Computed properties of Sc6ZrTa (Pmm2)

Sc6ZrTa was modelled from Sc3Zr (Pmmn) by replacing 50% of the Zr by Hf in an ordered pattern, then replacing Hf by Ta.

How was it computed?
The geometry is from r2SCAN (our DFT code, 500 eV cutoff) under symmetry constraints. Single-point runs followed with the hybrid HSE06 (our DFT code). Values from PBEsol (our DFT code) and the machine-learned potential MACE-MPA-0 follow a separate relaxation.

Computing times, on virtual CPUs of a shared AMD EPYC server
Method | k-points | One run
r2SCAN (our DFT code) | 8×6×7 | 2.2 min on 1 CPU
r2SCAN (VASP) | 8×6×7 | not given
PBEsol (our DFT code) | 8×6×7 | 65 s on 1 CPU
rSCAN (VASP) | 8×6×7 | not given
HSE06 (our DFT code) | 7×5×6 | 49 s on 6 CPUs
MACE-MPA-0 | n/a | under 1 s on 1 CPU
One run is the wall time to compute the 8-atom cell from scratch, at fixed geometry with those k-points, plus any analysis of its bands, orbitals and charges, which differs between methods.

HSE06 tends to make a metal's bands too wide and its moments too large, so a GGA is often nearer to measurement. The density of states is a broadened average over interpolated bands, and can be 20% or more from the value at the Fermi level itself.

What does the calculation predict?
Method | Formation energy (eV/atom) | Volume per atom (Å³) | Bulk modulus (GPa) | Density of states at E_F (states/eV per atom)
r2SCAN | 0.066 | 23.11 | n/a | 1.35
HSE06 | n/a | n/a | n/a | 0.92
PBEsol | 0.065 | 22.08 | n/a | 1.44
MACE-MPA-0 | 0.050 | 22.46 | 67 | n/a

It has no band gap in r2SCAN. It has none in HSE06 either.

What is known of its stability?
At 0 K, MACE-MPA-0 finds no imaginary vibration in a supercell of 64 atoms. In r2SCAN it is unstable against its elements.

Where are the atoms?
{"space_group": "Pmm2 (No. 25)", "abc_angstrom": [5.065, 6.474, 5.638], "angles": [90, 90, 90], "sites": [["Sc", "1d", 0.5, 0.5, 0.1667], ["Sc", "1a", 0, 0, 0.8545], ["Sc", "2h", 0.5, 0.2401, 0.6634], ["Sc", "2g", 0, 0.2434, 0.3308], ["Ta", "1c", 0.5, 0, 0.1612], ["Zr", "1b", 0, 0.5, 0.8294]]}